Computed properties of PtTe2O6F2 (P-3)

This crystal was derived from PtS2O6F2 (P-3) by replacing S by Te.

Method
VASP relaxed the cell in r2SCAN+rVV10, with PBE PAW potentials (O, F, Te, Pt), a 520 eV cutoff, Gaussian smearing of 0.1 eV.

Computing times, on virtual CPUs of a shared AMD EPYC server
Method | k-points | One run
r2SCAN+rVV10 (VASP) | 7×7×4 | 3.4 min on 6 CPUs
LAK (VASP) | 7×7×4 | 5.5 min on 2 CPUs
TM (VASP) | 7×7×4 | 5.2 min on 2 CPUs
HSE06 (VASP) | 4×4×2 | 4.6 min on 16 CPUs
One run is the wall time to compute the 11-atom cell from scratch, at fixed geometry with those k-points, plus any analysis of its bands, orbitals and charges, which differs between methods.

The cell's proportions changed by 38% as it relaxed. A machine-learned potential finds that this structure, once disturbed, distorts and gains at least 10 meV per atom. The density of states is a broadened average over interpolated bands, and can be 20% or more from the value at the Fermi level itself.

Properties
Method | Formation energy (eV/atom) | Volume per atom (Å³) | Density of states within 0.4 eV of E_F (states/eV per atom)
r2SCAN+rVV10 | −0.959 | 14.18 | 0.41

It has no band gap in r2SCAN+rVV10, and the states at the Fermi level are mainly O p.

Structure
The crystal is trigonal (P-3). Its primitive cell in fractional coordinates:
a, b, c = 5.68, 5.68, 5.581 Å; α, β, γ = 90°, 90°, 120°
O 0.0069 0.2996 0.1846
O 0.9931 0.7004 0.8154
O 0.7004 0.7073 0.1846
O 0.2996 0.2927 0.8154
O 0.2927 0.9931 0.1846
O 0.7073 0.0069 0.8154
F 0.3333 0.6667 0.4731
F 0.6667 0.3333 0.5269
Te 0.3333 0.6667 0.1384
Te 0.6667 0.3333 0.8616
Pt 0 0 0